Relaxed structures: AlVC2

In AlVC2, every Al atom was replaced by Ga, In or Tl. Each began in the structure of AlVC2, and the atoms and the lattice relaxed within its symmetry.

AlVC2 (R3m), relaxed in PBE (VASP):
{"group": "R3m", "cell": {"a": 3.274, "c": 15.424}, "sites": [["Al", "3a", 0, 0, 0.6288], ["C", "3a", 0, 0, 0.0045], ["C", "3a", 0, 0, 0.4942], ["V", "3a", 0, 0, 0.1225]]}

GaVC2 (R3m), relaxed in PBE (VASP):
{"group": "R3m", "cell": {"a": 3.296, "c": 15.578}, "sites": [["C", "3a", 0, 0, 0.0054], ["C", "3a", 0, 0, 0.4932], ["Ga", "3a", 0, 0, 0.6286], ["V", "3a", 0, 0, 0.1228]]}

InVC2 (R3m), relaxed in PBE (VASP):
{"group": "R3m", "cell": {"a": 3.44, "c": 16.51}, "sites": [["C", "3a", 0, 0, 0.0153], ["C", "3a", 0, 0, 0.4856], ["In", "3a", 0, 0, 0.6247], ["V", "3a", 0, 0, 0.1243]]}

TlVC2 (R3m), relaxed in PBE (VASP):
{"group": "R3m", "cell": {"a": 3.477, "c": 16.974}, "sites": [["C", "3a", 0, 0, 0.02], ["C", "3a", 0, 0, 0.4826], ["Tl", "3a", 0, 0, 0.6219], ["V", "3a", 0, 0, 0.1255]]}

GaVC2 (R3m), held on the lattice of AlVC2, relaxed in PBE (VASP):
{"group": "R3m", "cell": {"a": 3.274, "c": 15.424}, "sites": [["C", "3a", 0, 0, 0.0051], ["C", "3a", 0, 0, 0.4934], ["Ga", "3a", 0, 0, 0.6285], ["V", "3a", 0, 0, 0.123]]}
